Relaxed structures: Ga4AlPAs4

In Ga4AlPAs4, one As atom in 12 (site 3 of 4) was replaced by S, Sn or Sb. All runs used one cell of 30 atoms, in which the atoms and the lattice relaxed.

Ga4AlPAs4 (Cm), relaxed in PBE (VASP):
{"group": "Cm", "cell": {"a": 6.975, "b": 4.028, "c": 16.594, "beta": 98.05}, "sites": [["Al", "2a", 0.2007, 0, 0.6025], ["As", "2a", 0.0508, 0.5, 0.6529], ["As", "2a", 0.1506, 0, 0.4517], ["As", "2a", 0.2502, 0.5, 0.249], ["As", "2a", 0.3487, 0, 0.0466], ["Ga", "2a", 0.1012, 0.5, 0.8046], ["Ga", "2a", 0.3, 0.5, 0.3999], ["Ga", "2a", 0.3998, 0, 0.1977], ["Ga", "2a", 0.4982, 0.5, 0.9951], ["P", "2a", 0.4498, 0.5, 0.85]]}

S substituting for As (site 3 of 4) in Ga4AlPAs4 (Cm), 1 in 12, relaxed in PBE (VASP):
30
Lattice="0.007 -7.0144 0.002 -6.0781 -3.5011 -0.002 2.0202 -1.1663 -16.3445" pbc="T T T"
As -4.056 -9.326 -15.594
As -2.046 -5.845 -15.594
As 0.004 -2.339 -15.594
Ga -4.045 -9.359 -13.128
Ga -2.012 -5.838 -13.128
Ga -0.006 -2.333 -13.125
S -4.046 -7.011 -12.288
As 0.003 -7.011 -12.259
As -2.029 -3.503 -12.261
Ga -4.048 -7.01 -9.784
Ga 0.006 -7.013 -9.78
Ga -2.026 -3.505 -9.782
As -2.021 -8.18 -8.98
As -4.055 -4.669 -8.981
As 0 -4.673 -8.979
Al -2.028 -8.176 -6.485
Al -4.053 -4.68 -6.488
Al 0.01 -4.669 -6.486
As -4.05 -9.352 -5.679
As -2.021 -5.838 -5.679
As -0.006 -2.333 -5.677
Ga -4.051 -9.348 -3.172
Ga -2.025 -5.839 -3.172
Ga -0.004 -2.335 -3.167
P -4.049 -7.01 -2.47
P -0.001 -7.007 -2.462
P -2.034 -3.502 -2.464
Ga -4.041 -7.014 -0.087
Ga 0.005 -7.005 -0.079
Ga -2.033 -3.508 -0.081

Sn substituting for As (site 3 of 4) in Ga4AlPAs4 (Cm), 1 in 12, relaxed in PBE (VASP):
30
Lattice="-0.004 -7.0132 -0.0126 -6.0716 -3.5101 0.0126 2.074 -1.1974 -16.5491" pbc="T T T"
As -3.989 -9.418 -15.815
As -1.939 -5.868 -15.815
As 0.055 -2.37 -15.809
Ga -4.02 -9.451 -13.332
Ga -1.926 -5.824 -13.332
Ga -0.055 -2.307 -13.324
Sn -4 -7.045 -12.4
As 0.043 -7.041 -12.438
As -1.978 -3.535 -12.425
Ga 0.016 -7.024 -9.921
Ga -2.006 -3.52 -9.909
Ga -4.051 -7.015 -9.803
As -1.996 -8.202 -9.045
As -4.028 -4.667 -9.013
As -0.002 -4.7 -9.026
Al -2.007 -8.195 -6.561
Al -0.006 -4.694 -6.551
Al -4.035 -4.665 -6.538
As -4.036 -9.349 -5.727
As -2.023 -5.861 -5.727
As 0.022 -2.351 -5.746
Ga 0.016 -2.348 -3.253
Ga -4.036 -9.357 -3.233
Ga -2.015 -5.857 -3.233
P -4.038 -7.023 -2.488
P 0.014 -7.032 -2.519
P -2 -3.514 -2.506
Ga -4.052 -7.015 -0.096
Ga -2.003 -3.511 -0.117
Ga 0.014 -0.017 -0.117

Sb substituting for As (site 3 of 4) in Ga4AlPAs4 (Cm), 1 in 12, relaxed in PBE (VASP):
30
Lattice="-0.001 -7.0149 0 -6.0746 -3.5083 0 2.0245 -1.1688 -16.5212" pbc="T T T"
As -4.052 -9.369 -15.786
As -2.013 -5.837 -15.786
As -0.013 -2.331 -15.787
Ga -4.049 -9.47 -13.307
Ga -1.925 -5.789 -13.307
Ga -0.097 -2.282 -13.307
Sb -4.048 -7.017 -12.408
As 0.001 -7.016 -12.408
As -2.023 -3.509 -12.408
Ga 0 -7.016 -9.904
Ga -2.024 -3.508 -9.904
Ga -4.05 -7.016 -9.783
As -2.008 -8.194 -9.021
As -4.049 -4.657 -9.021
As -0.017 -4.687 -9.021
Al -2.016 -8.19 -6.541
Al -4.05 -4.662 -6.541
Al -0.013 -4.684 -6.541
As -4.052 -9.344 -5.721
As -2.034 -5.85 -5.721
As 0.007 -2.342 -5.73
Ga -4.052 -9.35 -3.226
Ga -2.03 -5.847 -3.226
Ga 0 -2.339 -3.239
P -4.057 -7.012 -2.486
P -0.002 -7.02 -2.493
P -2.021 -3.504 -2.493
Ga -4.054 -7.013 -0.101
Ga -0.001 -7.018 -0.105
Ga -2.022 -3.506 -0.105

Sb substituting for As (site 3 of 4) in Ga4AlPAs4 (Cm), 1 in 12, relaxed in r2SCAN (VASP):
30
Lattice="0.0016 -6.9269 -0.0004 -5.9996 -3.4621 0.0004 2.0021 -1.1559 -16.3249" pbc="T T T"
As -3.995 -9.252 -15.594
As -1.982 -5.766 -15.594
As -0.009 -2.303 -15.597
Ga -0.089 -2.257 -13.153
Ga -3.982 -9.355 -13.148
Ga -1.887 -5.725 -13.148
Sb -3.989 -6.931 -12.265
As 0.016 -6.934 -12.264
As -1.986 -3.472 -12.264
Ga 0.02 -6.939 -9.793
Ga -1.98 -3.473 -9.793
Ga -3.984 -6.935 -9.674
As -1.968 -8.098 -8.924
As -3.984 -4.604 -8.921
As -0.003 -4.638 -8.922
Al -1.997 -8.082 -6.467
Al -4.007 -4.598 -6.465
Al -0.019 -4.621 -6.466
As -0.002 -2.307 -5.658
As -4.008 -9.221 -5.649
As -2.016 -5.771 -5.649
Ga -4.018 -9.222 -3.185
Ga -2.02 -5.761 -3.185
Ga -0.016 -2.299 -3.199
P -4.021 -6.913 -2.453
P -0.016 -6.923 -2.458
P -2.011 -3.45 -2.458
Ga -4 -6.925 -0.093
Ga 0.004 -6.932 -0.095
Ga -1.993 -3.463 -0.094
